Relaxed structures: Cs2UI6

Films of Cs2UI6 with (10-10) faces were cut to different thicknesses. Each has the bulk's composition, and bare surfaces. The in-plane lattice was held at the bulk's, and all atoms relaxed.

The (10-10) surface of Cs2UI6 (P-3m1), 7.1 Å film, spin-polarized, relaxed in PBEsol (VASP):
9
Lattice="8.2529 0 0 0 6.8051 0 0 0 17.8661" pbc="T T F"
I 4.126 1.783 6.584
Cs 0 1.73 7.023
I 2.004 5.178 7.593
I 6.249 5.178 7.593
U 4.126 0 8.933
I 2.004 1.627 10.273
I 6.249 1.627 10.273
Cs 0 5.075 10.843
I 4.126 5.022 11.282

The (10-10) surface of Cs2UI6 (P-3m1), 7.1 Å film, spin-polarized, relaxed in r2SCAN (our DFT code):
9
Lattice="8.4486 0 0 0 7.0249 0 0 0 17.8661" pbc="T T F"
I 4.224 1.81 6.558
Cs 0 1.806 6.994
I 2.067 5.368 7.572
I 6.381 5.368 7.572
U 4.224 0 8.933
I 2.067 1.656 10.294
I 6.381 1.656 10.294
Cs 0 5.219 10.872
I 4.224 5.215 11.308

The (10-10) surface of Cs2UI6 (P-3m1), 14.3 Å film, spin-polarized, relaxed in PBEsol (VASP):
18
Lattice="8.2529 0 0 0 6.8051 0 0 0 25.002" pbc="T T F"
I 4.126 1.747 6.496
Cs 0 1.732 7.022
I 1.972 5.167 7.673
I 6.281 5.167 7.673
U 4.126 0.011 8.878
I 2.049 1.698 10.22
I 6.204 1.698 10.22
I 4.126 5.095 11.298
Cs 0 5.215 11.297
Cs 4.126 1.59 13.705
I 0 1.71 13.704
I 2.077 5.107 14.782
I 6.176 5.107 14.782
U 0 6.794 16.124
I 2.154 1.638 17.329
I 6.098 1.638 17.329
Cs 4.126 5.073 17.98
I 0 5.058 18.506

The (10-10) surface of Cs2UI6 (P-3m1), 14.3 Å film, spin-polarized, relaxed in r2SCAN (our DFT code):
18
Lattice="8.4486 0 0 0 7.0249 0 0 0 25.002" pbc="T T F"
I 4.224 1.773 6.386
Cs 0 1.815 6.915
I 2.036 5.355 7.569
I 6.413 5.355 7.569
U 4.224 0.004 8.792
I 2.117 1.723 10.159
I 6.332 1.723 10.159
I 4.224 5.278 11.241
Cs 0 5.366 11.272
Cs 4.224 1.659 13.73
I 0 1.747 13.761
I 2.108 5.302 14.843
I 6.341 5.302 14.843
U 0 7.021 16.21
I 2.189 1.67 17.433
I 6.26 1.67 17.433
Cs 4.224 5.21 18.087
I 0 5.252 18.616
